Relaxed structures: WMoSTe3

In WMoSTe3, every Mo atom was replaced by V or Re. Each began in the structure of WMoSTe3, and the atoms and the lattice relaxed within its symmetry.

WMoSTe3 (P3m1), relaxed in r2SCAN+rVV10 (VASP):
{"group": "P3m1", "cell": {"a": 3.446, "c": 27.651}, "sites": [["Mo", "1c", "2/3", "1/3", 0.3929], ["Mo", "1c", "2/3", "1/3", 0.8695], ["S", "1b", "1/3", "2/3", 0.4449], ["S", "1c", "2/3", "1/3", 0.555], ["Te", "1b", "1/3", "2/3", 0.3257], ["Te", "1b", "1/3", "2/3", 0.8032], ["Te", "1b", "1/3", "2/3", 0.9359], ["Te", "1c", "2/3", "1/3", 0.0639], ["Te", "1c", "2/3", "1/3", 0.197], ["Te", "1c", "2/3", "1/3", 0.6744], ["W", "1b", "1/3", "2/3", 0.1305], ["W", "1b", "1/3", "2/3", 0.6071]]}

WMoSTe3 (P3m1), relaxed in rev-vdW-DF2 (VASP):
{"group": "P3m1", "cell": {"a": 3.439, "c": 27.39}, "sites": [["Mo", "1c", "2/3", "1/3", 0.3925], ["Mo", "1c", "2/3", "1/3", 0.8696], ["S", "1b", "1/3", "2/3", 0.4453], ["S", "1c", "2/3", "1/3", 0.5544], ["Te", "1b", "1/3", "2/3", 0.324], ["Te", "1b", "1/3", "2/3", 0.802], ["Te", "1b", "1/3", "2/3", 0.9373], ["Te", "1c", "2/3", "1/3", 0.0623], ["Te", "1c", "2/3", "1/3", 0.1984], ["Te", "1c", "2/3", "1/3", 0.6762], ["W", "1b", "1/3", "2/3", 0.1304], ["W", "1b", "1/3", "2/3", 0.6075]]}

WVSTe3 (P3m1), spin-polarized, relaxed in r2SCAN+rVV10 (VASP):
{"group": "P3m1", "cell": {"a": 3.471, "c": 27.333}, "sites": [["S", "1b", "1/3", "2/3", 0.443], ["S", "1c", "2/3", "1/3", 0.5538], ["Te", "1b", "1/3", "2/3", 0.3279], ["Te", "1b", "1/3", "2/3", 0.8043], ["Te", "1b", "1/3", "2/3", 0.934], ["Te", "1c", "2/3", "1/3", 0.0637], ["Te", "1c", "2/3", "1/3", 0.1977], ["Te", "1c", "2/3", "1/3", 0.6739], ["V", "1c", "2/3", "1/3", 0.3957], ["V", "1c", "2/3", "1/3", 0.8691], ["W", "1b", "1/3", "2/3", 0.1307], ["W", "1b", "1/3", "2/3", 0.606]]}

WVSTe3 (P3m1), spin-polarized, relaxed in rev-vdW-DF2 (VASP):
{"group": "P3m1", "cell": {"a": 3.453, "c": 27.019}, "sites": [["S", "1b", "1/3", "2/3", 0.4429], ["S", "1c", "2/3", "1/3", 0.5533], ["Te", "1b", "1/3", "2/3", 0.3265], ["Te", "1b", "1/3", "2/3", 0.8032], ["Te", "1b", "1/3", "2/3", 0.9353], ["Te", "1c", "2/3", "1/3", 0.0616], ["Te", "1c", "2/3", "1/3", 0.1991], ["Te", "1c", "2/3", "1/3", 0.6763], ["V", "1c", "2/3", "1/3", 0.3957], ["V", "1c", "2/3", "1/3", 0.8693], ["W", "1b", "1/3", "2/3", 0.1303], ["W", "1b", "1/3", "2/3", 0.6066]]}

WVSTe3 (P3m1), held on the lattice of WMoSTe3, spin-polarized, relaxed in r2SCAN+rVV10 (VASP):
{"group": "P3m1", "cell": {"a": 3.447, "c": 27.64}, "sites": [["S", "1b", "1/3", "2/3", 0.4429], ["S", "1c", "2/3", "1/3", 0.5541], ["Te", "1b", "1/3", "2/3", 0.3285], ["Te", "1b", "1/3", "2/3", 0.8047], ["Te", "1b", "1/3", "2/3", 0.9336], ["Te", "1c", "2/3", "1/3", 0.0639], ["Te", "1c", "2/3", "1/3", 0.1971], ["Te", "1c", "2/3", "1/3", 0.6736], ["V", "1c", "2/3", "1/3", 0.3959], ["V", "1c", "2/3", "1/3", 0.8691], ["W", "1b", "1/3", "2/3", 0.1305], ["W", "1b", "1/3", "2/3", 0.6061]]}

WVSTe3 (P3m1), held on the lattice of WMoSTe3, spin-polarized, relaxed in rev-vdW-DF2 (VASP):
{"group": "P3m1", "cell": {"a": 3.439, "c": 27.381}, "sites": [["S", "1b", "1/3", "2/3", 0.4426], ["S", "1c", "2/3", "1/3", 0.5538], ["Te", "1b", "1/3", "2/3", 0.3272], ["Te", "1b", "1/3", "2/3", 0.8036], ["Te", "1b", "1/3", "2/3", 0.9347], ["Te", "1c", "2/3", "1/3", 0.0621], ["Te", "1c", "2/3", "1/3", 0.1984], ["Te", "1c", "2/3", "1/3", 0.6757], ["V", "1c", "2/3", "1/3", 0.3957], ["V", "1c", "2/3", "1/3", 0.8692], ["W", "1b", "1/3", "2/3", 0.1303], ["W", "1b", "1/3", "2/3", 0.6067]]}
